Relaxed structures: WSe2

Hydrostatic pressure was applied to WSe2. The atoms and the lattice relaxed at each pressure.

WSe2 (P-6m2), unstable to distortion according to a learned potential, relaxed in HSE06+D3 (VASP):
{"group": "P-6m2", "cell": {"a": 3.266, "c": 7.149}, "sites": [["Se", "2h", "1/3", "2/3", 0.2327], ["W", "1a", 0, 0, 0]]}

WSe2 (P-6m2), unstable to distortion according to a learned potential, relaxed in rev-vdW-DF2 (Quantum ESPRESSO):
{"group": "P-6m2", "cell": {"a": 3.299, "c": 7.155}, "sites": [["Se", "2h", "1/3", "2/3", 0.2355], ["W", "1a", 0, 0, 0]]}

WSe2 (P-6m2), unstable to distortion according to a learned potential, relaxed in r2SCAN+D3(BJ) (VASP):
{"group": "P-6m2", "cell": {"a": 3.298, "c": 7.122}, "sites": [["Se", "2h", "1/3", "2/3", 0.234], ["W", "1a", 0, 0, 0]]}

WSe2 (P-6m2), unstable to distortion according to a learned potential, relaxed in LDA (GPAW):
{"group": "P-6m2", "cell": {"a": 3.245, "c": 7.123}, "sites": [["Se", "2h", "1/3", "2/3", 0.2338], ["W", "1a", 0, 0, 0]]}

WSe2 (P-6m2), at 2 GPa, relaxed in HSE06+D3 (VASP):
{"group": "P-6m2", "cell": {"a": 3.243, "c": 6.917}, "sites": [["Se", "2h", "1/3", "2/3", 0.2411], ["W", "1a", 0, 0, 0]]}

WSe2 (P-6m2), at 2 GPa, relaxed in rev-vdW-DF2 (Quantum ESPRESSO):
{"group": "P-6m2", "cell": {"a": 3.274, "c": 6.932}, "sites": [["Se", "2h", "1/3", "2/3", 0.2436], ["W", "1a", 0, 0, 0]]}

WSe2 (P-6m2), at 2 GPa, relaxed in r2SCAN+D3(BJ) (VASP):
{"group": "P-6m2", "cell": {"a": 3.274, "c": 6.909}, "sites": [["Se", "2h", "1/3", "2/3", 0.2417], ["W", "1a", 0, 0, 0]]}

WSe2 (P-6m2), at 2 GPa, relaxed in LDA (GPAW):
{"group": "P-6m2", "cell": {"a": 3.223, "c": 6.862}, "sites": [["Se", "2h", "1/3", "2/3", 0.2432], ["W", "1a", 0, 0, 0]]}

WSe2 (P-6m2), at 4 GPa, relaxed in HSE06+D3 (VASP):
{"group": "P-6m2", "cell": {"a": 3.223, "c": 6.79}, "sites": [["Se", "2h", "1/3", "2/3", 0.246], ["W", "1a", 0, 0, 0]]}

WSe2 (P-6m2), at 4 GPa, relaxed in rev-vdW-DF2 (Quantum ESPRESSO):
{"group": "P-6m2", "cell": {"a": 3.252, "c": 6.809}, "sites": [["Se", "2h", "1/3", "2/3", 0.2485], ["W", "1a", 0, 0, 0]]}

WSe2 (P-6m2), at 4 GPa, relaxed in r2SCAN+D3(BJ) (VASP):
{"group": "P-6m2", "cell": {"a": 3.253, "c": 6.79}, "sites": [["Se", "2h", "1/3", "2/3", 0.2464], ["W", "1a", 0, 0, 0]]}

WSe2 (P-6m2), at 4 GPa, relaxed in LDA (GPAW):
{"group": "P-6m2", "cell": {"a": 3.203, "c": 6.736}, "sites": [["Se", "2h", "1/3", "2/3", 0.2483], ["W", "1a", 0, 0, 0]]}

WSe2 (P-6m2), at 8 GPa, relaxed in HSE06+D3 (VASP):
{"group": "P-6m2", "cell": {"a": 3.188, "c": 6.637}, "sites": [["Se", "2h", "1/3", "2/3", 0.2523], ["W", "1a", 0, 0, 0]]}

WSe2 (P-6m2), at 8 GPa, relaxed in rev-vdW-DF2 (Quantum ESPRESSO):
{"group": "P-6m2", "cell": {"a": 3.213, "c": 6.659}, "sites": [["Se", "2h", "1/3", "2/3", 0.255], ["W", "1a", 0, 0, 0]]}

WSe2 (P-6m2), at 8 GPa, relaxed in r2SCAN+D3(BJ) (VASP):
{"group": "P-6m2", "cell": {"a": 3.215, "c": 6.64}, "sites": [["Se", "2h", "1/3", "2/3", 0.2527], ["W", "1a", 0, 0, 0]]}

WSe2 (P-6m2), at 8 GPa, relaxed in LDA (GPAW):
{"group": "P-6m2", "cell": {"a": 3.168, "c": 6.588}, "sites": [["Se", "2h", "1/3", "2/3", 0.2547], ["W", "1a", 0, 0, 0]]}
